Relaxed structures: InGaAl3N5

In InGaAl3N5, every Ga atom was replaced by B or Sc. Each began in the structure of InGaAl3N5, and the atoms and the lattice relaxed within its symmetry.

InBAl3N5 (R3m), unstable to distortion according to a learned potential, relaxed in r2SCAN:
{"group": "R3m", "cell": {"a": 3.083, "c": 38.27}, "sites": [["Al", "3a", 0, 0, 0.1972], ["Al", "3a", 0, 0, 0.5966], ["Al", "3a", 0, 0, 0.7977], ["B", "3a", 0, 0, 0.4082], ["In", "3a", 0, 0, 0.0049], ["N", "3a", 0, 0, 0.0613], ["N", "3a", 0, 0, 0.2459], ["N", "3a", 0, 0, 0.4475], ["N", "3a", 0, 0, 0.6445], ["N", "3a", 0, 0, 0.8464]]}

InScAl3N5 (R3m), relaxed in PBEsol:
{"group": "R3m", "cell": {"a": 3.241, "c": 40.128}, "sites": [["Al", "3a", 0, 0, 0.2], ["Al", "3a", 0, 0, 0.5952], ["Al", "3a", 0, 0, 0.8047], ["In", "3a", 0, 0, 0.9976], ["N", "3a", 0, 0, 0.0511], ["N", "3a", 0, 0, 0.2473], ["N", "3a", 0, 0, 0.4565], ["N", "3a", 0, 0, 0.6417], ["N", "3a", 0, 0, 0.8521], ["Sc", "3a", 0, 0, 0.4037]]}

InScAl3N5 (R3m), held on the lattice of InGaAl3N5, relaxed in r2SCAN:
{"group": "R3m", "cell": {"a": 3.188, "c": 39.51}, "sites": [["Al", "3a", 0, 0, 0.195], ["Al", "3a", 0, 0, 0.4051], ["Al", "3a", 0, 0, 0.8], ["In", "3a", 0, 0, 0.0025], ["N", "3a", 0, 0, 0.1478], ["N", "3a", 0, 0, 0.3587], ["N", "3a", 0, 0, 0.543], ["N", "3a", 0, 0, 0.7528], ["N", "3a", 0, 0, 0.9491], ["Sc", "3a", 0, 0, 0.596]]}

InScAl3N5 (R3m), held on the lattice of InGaAl3N5, relaxed in PBEsol:
{"group": "R3m", "cell": {"a": 3.19, "c": 39.504}, "sites": [["Al", "3a", 0, 0, 0.1999], ["Al", "3a", 0, 0, 0.595], ["Al", "3a", 0, 0, 0.8047], ["In", "3a", 0, 0, 0.9977], ["N", "3a", 0, 0, 0.0511], ["N", "3a", 0, 0, 0.2473], ["N", "3a", 0, 0, 0.4567], ["N", "3a", 0, 0, 0.6415], ["N", "3a", 0, 0, 0.8521], ["Sc", "3a", 0, 0, 0.4039]]}
